Trigonal Ti3Mo3C2O4 from first principles

Ti3Mo3C2O4 was derived from Hf3Mo3C2N4 (P-3m1; itself made from MoN by substitution) by replacing Hf by Ti, then replacing N by O.

Method
Our DFT code relaxed the cell in r2SCAN, with our DFT code's soft PAW datasets, plane waves to 500 eV, Gaussian smearing of 0.1 eV. A copy was also relaxed with PBEsol (our DFT code) and the machine-learned potential PET-OMAD-S.

Computing times, on virtual CPUs of a shared Intel Xeon (Granite Rapids) server
Method | k-points | One run
r2SCAN (our DFT code) | 13×13×2 | 74 s on 1 CPU
r2SCAN (VASP) | 13×13×2 | not given
PBEsol (our DFT code) | 13×13×2 | 46 s on 1 CPU
r2SCAN (our DFT code, second run) | 13×13×2 | 31 s on 1 CPU
PET-OMAD-S | n/a | under 1 s on 1 CPU
One run is the wall time to compute the 12-atom cell from scratch, at fixed geometry with those k-points, plus any analysis of its bands, orbitals and charges, which differs between methods.

A machine-learned potential finds that this structure, once disturbed, distorts and gains at least 101 meV per atom. The density of states is a broadened average over interpolated bands, and can be 20% or more from the value at the Fermi level itself. The formation energy's elemental references include diamond-cubic C. A review of the runs doubts the density of states, as the average over energy may be far from the value at the Fermi level itself, and can even change the other way.

Structure
The crystal is trigonal (P-3m1). Its primitive cell in POSCAR format:
Ti3Mo3C2O4
1.0
1.4459 2.5043 0
1.4459 -2.5043 0
0 0 -17.0813
C O Mo Ti
2 4 3 3
Direct
0.6667 0.3333 0.4193
0.3333 0.6667 0.5807
0.6667 0.3333 0.7357
0.3333 0.6667 0.9117
0.6667 0.3333 0.0883
0.3333 0.6667 0.2643
0 0 0.824
0 0 0
0 0 0.176
0 0 0.6538
0 0 0.3462
0 0 0.5

Properties
Property | Method and value
Formation energy (eV/atom) | r2SCAN gives −1.097, PBEsol gives −1.023
Volume per atom (Å³) | r2SCAN gives 10.31, PBEsol gives 10.08, PET-OMAD-S gives 10.03
Bulk modulus (GPa) | PBEsol gives 270, PET-OMAD-S gives 257
Density of states within 0.4 eV of E_F (states/eV per atom) | r2SCAN gives 0.44, PBEsol gives 0.51

It has no band gap in r2SCAN, and the states at the Fermi level are mainly Mo d and Ti d.

Stability
At 0 K, PBEsol finds no imaginary vibration at the zone centre, though PET-OMAD-S finds it unstable, with imaginary vibration in a supercell of 48 atoms (down to 64i cm⁻¹).